Relaxed structures: BaHf2W2S6

In BaHf2W2S6, every Ba atom was replaced by Ca, Sr or Pb. Each began in the structure of BaHf2W2S6, and the atoms and the lattice relaxed within its symmetry.

CaHf2W2S6 (P4/mmm), held on the lattice of BaHf2W2S6, relaxed in PBEsol (VASP):
{"group": "P4/mmm", "cell": {"a": 4.812, "c": 9.315}, "sites": [["Ca", "1a", 0, 0, 0], ["Hf", "2h", 0.5, 0.5, 0.2847], ["S", "1b", 0, 0, 0.5], ["S", "1c", 0.5, 0.5, 0], ["S", "4i", 0, 0.5, 0.2402], ["W", "2e", 0, 0.5, 0.5]]}
